Crystal record: PbGeAs2O8 (C2/m)

PbGeAs2O8 was derived from BaGeAs2O8 (C2/m) by replacing Ba by Pb.

How was it computed?
r2SCAN: meta-GGA DFT (VASP), gave the structure
HSE06: hybrid DFT (VASP), relaxed for itself
PBEsol: plane-wave DFT (GPAW), relaxed for itself

Computing times, on virtual CPUs of a shared Intel Xeon server
Method | k-points | One run
r2SCAN (VASP) | 6×6×3 | not given
PBEsol (GPAW) | 6×6×3 | 4.1 min on 2 CPUs
revTPSS (VASP) | 6×6×3 | not given
LC-ωPBE (VASP) | 3×3×2 | not given
HSE06 (VASP) | 3×3×2 | not given
One run is the wall time to compute the 12-atom cell from scratch, at fixed geometry with those k-points, plus any analysis of its bands, orbitals and charges, which differs between methods. Semilocal runs correct the energies, forces and stresses of HSE06 (VASP) for a coarse k-mesh, and a single run's time leaves them out.

Spin-orbit coupling is left out of the properties listed below, though the crystal holds Pb. The HSE06 k-mesh is coarse, which can put its gap about 0.05 eV off.

What does the calculation predict?
Property | r2SCAN | HSE06 | PBEsol
Band gap (eV) | 3.78 | 4.89 | 2.92
Formation energy (eV/atom) | −1.508 | −1.403 | −1.348
Volume per atom (Å³) | 13.34 | 13.54 | 13.36
Bulk modulus (GPa) | 76 | n/a | 70
Harmonic-mean electron mass (m_e) | 0.513 | n/a | n/a
Shear modulus (GPa) | 48 | n/a | 44

In r2SCAN the gap is indirect; the valence edge is mainly O p. LC-ωPBE typically makes a semiconductor's gap 4.5 eV too wide. The hybrid LC-ωPBE in the program VASP disagrees on the band gap, giving 10.11 eV.

What is known of its stability?
At 0 K, PBEsol finds it unstable, with imaginary vibration at the zone centre (down to 36i cm⁻¹).

Where are the atoms?
The crystal is monoclinic (C2/m). Its primitive cell in POSCAR format:
PbGeAs2O8
1.0
1.8666 -4.4443 0.0354
4.8203 0.0241 0.0354
-0.4786 0.3164 7.4524
O Ge As Pb
8 1 2 1
Direct
0.2302 0.2302 0.524
0.7698 0.7698 0.476
0.307 0.307 0.9132
0.693 0.693 0.0868
0.7638 0.2475 0.3133
0.2362 0.7525 0.6867
0.7525 0.2362 0.6867
0.2475 0.7638 0.3133
0 0 0.5
0.3687 0.3687 0.7048
0.6313 0.6313 0.2952
0 0 0